Relaxed structures: FePt3

In FePt3, one Pt atom in 24 (site 2 of 2) was replaced by Ga or Sn. All runs used one cell of 32 atoms, in which the atoms and the lattice relaxed.

Ga substituting for Pt (site 2 of 2) in FePt3 (P4/mmm), 1 in 24, spin-polarized, relaxed in r2SCAN:
{"group": "I4/mmm", "cell": {"a": 7.828, "c": 15.274}, "sites": [["Fe", "8f", 0.25, 0.25, 0.25], ["Fe", "8h", 0.2443, 0.2443, 0], ["Ga", "2b", 0, 0, 0.5], ["Pt", "2a", 0, 0, 0], ["Pt", "4c", 0, 0.5, 0], ["Pt", "4d", 0, 0.5, 0.25], ["Pt", "4e", 0, 0, 0.2514], ["Pt", "16n", 0, 0.2477, 0.3785], ["Pt", "16n", 0, 0.2507, 0.1254]]}

Ga substituting for Pt (site 2 of 2) in FePt3 (P4/mmm), 1 in 24, spin-polarized, relaxed in PBEsol:
{"group": "I4/mmm", "cell": {"a": 7.756, "c": 15.199}, "sites": [["Fe", "8f", 0.25, 0.25, 0.25], ["Fe", "8h", 0.2453, 0.2453, 0], ["Ga", "2b", 0, 0, 0.5], ["Pt", "2a", 0, 0, 0], ["Pt", "4c", 0, 0.5, 0], ["Pt", "4d", 0, 0.5, 0.25], ["Pt", "4e", 0, 0, 0.2511], ["Pt", "16n", 0, 0.2481, 0.3778], ["Pt", "16n", 0, 0.2506, 0.1253]]}

Sn substituting for Pt (site 2 of 2) in FePt3 (P4/mmm), 1 in 24, spin-polarized, relaxed in r2SCAN:
{"group": "I4/mmm", "cell": {"a": 7.848, "c": 15.382}, "sites": [["Fe", "8f", 0.25, 0.25, 0.25], ["Fe", "8h", 0.2394, 0.2394, 0], ["Pt", "2a", 0, 0, 0], ["Pt", "4c", 0, 0.5, 0], ["Pt", "4d", 0, 0.5, 0.25], ["Pt", "4e", 0, 0, 0.2509], ["Pt", "16n", 0, 0.2502, 0.1258], ["Pt", "16n", 0, 0.251, 0.3759], ["Sn", "2b", 0, 0, 0.5]]}

Sn substituting for Pt (site 2 of 2) in FePt3 (P4/mmm), 1 in 24, spin-polarized, relaxed in PBEsol:
{"group": "I4/mmm", "cell": {"a": 7.778, "c": 15.296}, "sites": [["Fe", "8f", 0.25, 0.25, 0.25], ["Fe", "8h", 0.241, 0.241, 0], ["Pt", "2a", 0, 0, 0], ["Pt", "4c", 0, 0.5, 0], ["Pt", "4d", 0, 0.5, 0.25], ["Pt", "4e", 0, 0, 0.2506], ["Pt", "16n", 0, 0.2501, 0.1256], ["Pt", "16n", 0, 0.2512, 0.3754], ["Sn", "2b", 0, 0, 0.5]]}

Sn substituting for Pt (site 2 of 2) in FePt3 (P4/mmm), 1 in 24, spin-polarized, relaxed in r2SCAN+rVV10:
{"group": "I4/mmm", "cell": {"a": 7.817, "c": 15.329}, "sites": [["Fe", "8f", 0.25, 0.25, 0.25], ["Fe", "8h", 0.2398, 0.2398, 0.5], ["Pt", "2b", 0, 0, 0.5], ["Pt", "4c", 0, 0.5, 0], ["Pt", "4d", 0, 0.5, 0.25], ["Pt", "4e", 0, 0, 0.2491], ["Pt", "16n", 0, 0.2502, 0.3742], ["Pt", "16n", 0, 0.251, 0.1242], ["Sn", "2a", 0, 0, 0]]}
